Relaxed structures: NbNiSi

In NbNiSi, one Nb atom in 8 was replaced by Ti, Zr or Hf. All runs used one cell of 24 atoms, in which the atoms and the lattice relaxed.

Ti substituting for Nb in NbNiSi (F-43m), 1 in 8, relaxed in PBE (Quantum ESPRESSO):
{"group": "F-43m", "cell": {"a": 11.315}, "sites": [["Nb", "4b", 0, 0, 0.5], ["Nb", "24g", 0.0047, 0.25, 0.25], ["Ni", "16e", 0.1205, 0.1205, 0.1205], ["Ni", "16e", 0.1267, 0.1267, 0.6267], ["Si", "4c", 0.25, 0.25, 0.25], ["Si", "4d", 0.25, 0.25, 0.75], ["Si", "24f", 0, 0, 0.2496], ["Ti", "4a", 0, 0, 0]]}

Zr substituting for Nb in NbNiSi (F-43m), 1 in 8, relaxed in PBE (Quantum ESPRESSO):
{"group": "F-43m", "cell": {"a": 11.376}, "sites": [["Nb", "4b", 0, 0, 0.5], ["Nb", "24g", 0.0007, 0.25, 0.75], ["Ni", "16e", 0.1255, 0.1255, 0.6255], ["Ni", "16e", 0.1272, 0.1272, 0.1272], ["Si", "4c", 0.25, 0.25, 0.25], ["Si", "4d", 0.25, 0.25, 0.75], ["Si", "24f", 0, 0, 0.2526], ["Zr", "4a", 0, 0, 0]]}

Hf substituting for Nb in NbNiSi (F-43m), 1 in 8, relaxed in PBE (Quantum ESPRESSO):
{"group": "F-43m", "cell": {"a": 11.366}, "sites": [["Hf", "4a", 0, 0, 0], ["Nb", "4b", 0, 0, 0.5], ["Nb", "24g", 0.0001, 0.25, 0.25], ["Ni", "16e", 0.1261, 0.1261, 0.6261], ["Ni", "16e", 0.1263, 0.1263, 0.1263], ["Si", "4c", 0.25, 0.25, 0.25], ["Si", "4d", 0.25, 0.25, 0.75], ["Si", "24f", 0, 0, 0.252]]}
